Relaxed structures: Ga4TeSe3

Sheets with different numbers of (001) layers were taken from layered Ga4TeSe3, stacked as in the bulk. Indices refer to the conventional cell of the ordered crystal (P2/m). On the hexagonal axes of the simpler crystal in which Se and Te aren't told apart, (001) is of the type {0001}. Each sheet stands free in vacuum, and its atoms and in-plane lattice relaxed.

A sheet of Ga4TeSe3 (P2/m), 1 layer, relaxed in r2SCAN+D3(BJ) (VASP):
8
Lattice="3.8406 0 0 0 6.6234 0 0 0 17.9884" pbc="T T F"
Se 1.92 1.108 6.546
Se 0 4.422 6.535
Ga 0 2.215 7.665
Ga 1.92 5.519 7.665
Ga 0 2.249 10.094
Ga 1.92 5.488 10.098
Se 0 4.419 11.218
Te 1.92 1.115 11.465

A sheet of Ga4TeSe3 (P2/m), 2 layers, relaxed in r2SCAN+D3(BJ) (VASP):
16
Lattice="3.841 0 0 0 6.6205 0 0 0 26.048" pbc="T T F"
Se 1.921 1.113 6.471
Se 0 4.431 6.461
Ga 0 2.223 7.585
Ga 1.921 5.523 7.596
Ga 0 2.258 10.012
Ga 1.921 5.496 10.028
Se 0 4.423 11.145
Te 1.921 1.131 11.385
Te 1.921 5.263 14.663
Se 0 1.971 14.903
Ga 1.921 0.898 16.02
Ga 0 4.136 16.036
Ga 1.921 0.871 18.453
Ga 0 4.171 18.463
Se 0 1.963 19.587
Se 1.921 5.281 19.577
